Relaxed structures: SnCu

In SnCu, one Sn atom in 16 was replaced by Si, Ti or Pd. All runs used one cell of 32 atoms, in which the atoms and the lattice relaxed.

SnCu (P63/mmc), relaxed in r2SCAN+D3(BJ) (our DFT code):
{"group": "P6_3/mmc", "cell": {"a": 4.11, "c": 4.974}, "sites": [["Cu", "2a", 0, 0, 0], ["Sn", "2c", "1/3", "2/3", 0.25]]}

Si substituting for Sn in SnCu (P63/mmc), 1 in 16, relaxed in r2SCAN (our DFT code):
{"group": "P-6m2", "cell": {"a": 8.218, "c": 10.004}, "sites": [["Cu", "2h", "1/3", "2/3", 0.1251], ["Cu", "2h", "1/3", "2/3", 0.3755], ["Cu", "6n", 0.3127, 0.1563, 0.121], ["Cu", "6n", 0.3358, 0.1679, 0.3735], ["Si", "1a", 0, 0, 0], ["Sn", "1b", 0, 0, 0.5], ["Sn", "2i", "2/3", "1/3", 0.2405], ["Sn", "3j", 0.5007, 0.0013, 0], ["Sn", "3k", 0.5007, 0.0014, 0.5], ["Sn", "6n", 0.1667, 0.3334, 0.251]]}

Si substituting for Sn in SnCu (P63/mmc), 1 in 16, relaxed in PBEsol (our DFT code):
{"group": "P-6m2", "cell": {"a": 8.183, "c": 9.926}, "sites": [["Cu", "2h", "1/3", "2/3", 0.125], ["Cu", "2h", "1/3", "2/3", 0.3755], ["Cu", "6n", 0.3125, 0.1562, 0.1213], ["Cu", "6n", 0.3359, 0.1679, 0.3736], ["Si", "1a", 0, 0, 0], ["Sn", "1b", 0, 0, 0.5], ["Sn", "2i", "2/3", "1/3", 0.2409], ["Sn", "3j", 0.5009, 0.0017, 0], ["Sn", "3k", 0.5007, 0.0015, 0.5], ["Sn", "6n", 0.1668, 0.3336, 0.251]]}

Si substituting for Sn in SnCu (P63/mmc), 1 in 16, relaxed in BEEF-vdW (VASP):
{"group": "P-6m2", "cell": {"a": 8.418, "c": 10.227}, "sites": [["Cu", "2h", "1/3", "2/3", 0.1249], ["Cu", "2h", "1/3", "2/3", 0.3759], ["Cu", "6n", 0.3072, 0.1536, 0.1208], ["Cu", "6n", 0.3361, 0.1681, 0.3732], ["Si", "1a", 0, 0, 0], ["Sn", "1b", 0, 0, 0.5], ["Sn", "2i", "2/3", "1/3", 0.2386], ["Sn", "3j", 0.5013, 0.0027, 0], ["Sn", "3k", 0.501, 0.0021, 0.5], ["Sn", "6n", 0.1673, 0.3346, 0.252]]}

Si substituting for Sn in SnCu (P63/mmc), 1 in 16, relaxed in r2SCAN+D3(BJ) (our DFT code):
{"group": "P-6m2", "cell": {"a": 8.157, "c": 9.942}, "sites": [["Cu", "2h", "1/3", "2/3", 0.125], ["Cu", "2h", "1/3", "2/3", 0.3755], ["Cu", "6n", 0.3131, 0.1565, 0.1211], ["Cu", "6n", 0.3359, 0.1679, 0.3735], ["Si", "1a", 0, 0, 0], ["Sn", "1b", 0, 0, 0.5], ["Sn", "2i", "2/3", "1/3", 0.2403], ["Sn", "3j", 0.5007, 0.0015, 0], ["Sn", "3k", 0.5007, 0.0014, 0.5], ["Sn", "6n", 0.1667, 0.3334, 0.251]]}

Ti substituting for Sn in SnCu (P63/mmc), 1 in 16, spin-polarized, relaxed in r2SCAN (our DFT code):
{"group": "P-6m2", "cell": {"a": 8.257, "c": 9.989}, "sites": [["Cu", "2h", "1/3", "2/3", 0.1259], ["Cu", "2h", "1/3", "2/3", 0.3733], ["Cu", "6n", 0.3331, 0.1666, 0.3746], ["Cu", "6n", 0.3348, 0.1674, 0.1232], ["Sn", "1b", 0, 0, 0.5], ["Sn", "2i", "2/3", "1/3", 0.251], ["Sn", "3j", 0.0027, 0.5013, 0], ["Sn", "3k", 0.5002, 0.0003, 0.5], ["Sn", "6n", 0.1634, 0.3268, 0.2428], ["Ti", "1a", 0, 0, 0]]}

Ti substituting for Sn in SnCu (P63/mmc), 1 in 16, spin-polarized, relaxed in PBEsol (our DFT code):
{"group": "P-6m2", "cell": {"a": 8.22, "c": 9.901}, "sites": [["Cu", "2h", "1/3", "2/3", 0.126], ["Cu", "2h", "1/3", "2/3", 0.3734], ["Cu", "6n", 0.3326, 0.1663, 0.1227], ["Cu", "6n", 0.3333, 0.1667, 0.3742], ["Sn", "1b", 0, 0, 0.5], ["Sn", "2i", "2/3", "1/3", 0.2498], ["Sn", "3j", 0.0028, 0.5014, 0], ["Sn", "3k", 0.5004, 0.0008, 0.5], ["Sn", "6n", 0.1633, 0.3267, 0.2429], ["Ti", "1a", 0, 0, 0]]}

Ti substituting for Sn in SnCu (P63/mmc), 1 in 16, spin-polarized, relaxed in BEEF-vdW (VASP) (doubtful):
{"group": "P-6m2", "cell": {"a": 8.453, "c": 10.195}, "sites": [["Cu", "2h", "1/3", "2/3", 0.1263], ["Cu", "2h", "1/3", "2/3", 0.3734], ["Cu", "6n", 0.3313, 0.1656, 0.1223], ["Cu", "6n", 0.3333, 0.1666, 0.3742], ["Sn", "1b", 0, 0, 0.5], ["Sn", "2i", "2/3", "1/3", 0.2495], ["Sn", "3j", 0.0028, 0.5014, 0], ["Sn", "3k", 0.5009, 0.0019, 0.5], ["Sn", "6n", 0.163, 0.3259, 0.2419], ["Ti", "1a", 0, 0, 0]]}

Ti substituting for Sn in SnCu (P63/mmc), 1 in 16, spin-polarized, relaxed in r2SCAN+D3(BJ) (our DFT code):
{"group": "P-6m2", "cell": {"a": 8.203, "c": 9.908}, "sites": [["Cu", "2h", "1/3", "2/3", 0.1259], ["Cu", "2h", "1/3", "2/3", 0.3735], ["Cu", "6n", 0.3331, 0.1665, 0.3746], ["Cu", "6n", 0.3346, 0.1673, 0.1232], ["Sn", "1b", 0, 0, 0.5], ["Sn", "2i", "2/3", "1/3", 0.2509], ["Sn", "3j", 0.0026, 0.5013, 0], ["Sn", "3k", 0.5002, 0.0003, 0.5], ["Sn", "6n", 0.1635, 0.327, 0.2431], ["Ti", "1a", 0, 0, 0]]}

Pd substituting for Sn in SnCu (P63/mmc), 1 in 16, relaxed in r2SCAN (our DFT code):
{"group": "P-6m2", "cell": {"a": 8.224, "c": 10.014}, "sites": [["Cu", "2h", "1/3", "2/3", 0.1255], ["Cu", "2h", "1/3", "2/3", 0.373], ["Cu", "6n", 0.3322, 0.1661, 0.1232], ["Cu", "6n", 0.3328, 0.1664, 0.3747], ["Pd", "1a", 0, 0, 0], ["Sn", "1b", 0, 0, 0.5], ["Sn", "2i", "2/3", "1/3", 0.2506], ["Sn", "3j", 0.0001, 0.5, 0], ["Sn", "3k", 0.0009, 0.5005, 0.5], ["Sn", "6n", 0.1633, 0.3266, 0.2423]]}

Pd substituting for Sn in SnCu (P63/mmc), 1 in 16, relaxed in PBEsol (our DFT code):
{"group": "P-6m2", "cell": {"a": 8.179, "c": 9.953}, "sites": [["Cu", "2h", "1/3", "2/3", 0.1255], ["Cu", "2h", "1/3", "2/3", 0.3731], ["Cu", "6n", 0.3313, 0.1656, 0.123], ["Cu", "6n", 0.3333, 0.1667, 0.3747], ["Pd", "1a", 0, 0, 0], ["Sn", "1b", 0, 0, 0.5], ["Sn", "2i", "2/3", "1/3", 0.2493], ["Sn", "3j", 0.0001, 0.5, 0], ["Sn", "3k", 0.001, 0.5005, 0.5], ["Sn", "6n", 0.1633, 0.3265, 0.2425]]}

Pd substituting for Sn in SnCu (P63/mmc), 1 in 16, relaxed in BEEF-vdW (VASP):
{"group": "P-6m2", "cell": {"a": 8.418, "c": 10.261}, "sites": [["Cu", "2h", "1/3", "2/3", 0.1254], ["Cu", "2h", "1/3", "2/3", 0.373], ["Cu", "6n", 0.3316, 0.1658, 0.1229], ["Cu", "6n", 0.3329, 0.1664, 0.3746], ["Pd", "1a", 0, 0, 0], ["Sn", "1b", 0, 0, 0.5], ["Sn", "2i", "2/3", "1/3", 0.2496], ["Sn", "3j", 0.5, 0, 0], ["Sn", "3k", 0.0007, 0.5003, 0.5], ["Sn", "6n", 0.1635, 0.3269, 0.2422]]}

Pd substituting for Sn in SnCu (P63/mmc), 1 in 16, relaxed in r2SCAN+D3(BJ) (our DFT code):
{"group": "P-6m2", "cell": {"a": 8.166, "c": 9.943}, "sites": [["Cu", "2h", "1/3", "2/3", 0.1255], ["Cu", "2h", "1/3", "2/3", 0.3729], ["Cu", "6n", 0.3324, 0.1662, 0.1232], ["Cu", "6n", 0.3329, 0.1665, 0.3747], ["Pd", "1a", 0, 0, 0], ["Sn", "1b", 0, 0, 0.5], ["Sn", "2i", "2/3", "1/3", 0.2504], ["Sn", "3j", 0.0001, 0.5, 0], ["Sn", "3k", 0.001, 0.5005, 0.5], ["Sn", "6n", 0.1633, 0.3267, 0.2424]]}

Pd substituting for Sn in SnCu (P63/mmc), 1 in 16, relaxed in HSE06 (our DFT code):
{"group": "P-6m2", "cell": {"a": 8.262, "c": 10.105}, "sites": [["Cu", "2h", "1/3", "2/3", 0.1253], ["Cu", "2h", "1/3", "2/3", 0.3726], ["Cu", "6n", 0.3323, 0.1662, 0.3749], ["Cu", "6n", 0.3333, 0.1667, 0.1233], ["Pd", "1a", 0, 0, 0], ["Sn", "1b", 0, 0, 0.5], ["Sn", "2i", "2/3", "1/3", 0.2517], ["Sn", "3j", 0.5001, 0.0002, 0], ["Sn", "3k", 0.001, 0.5005, 0.5], ["Sn", "6n", 0.1631, 0.3262, 0.2415]]}
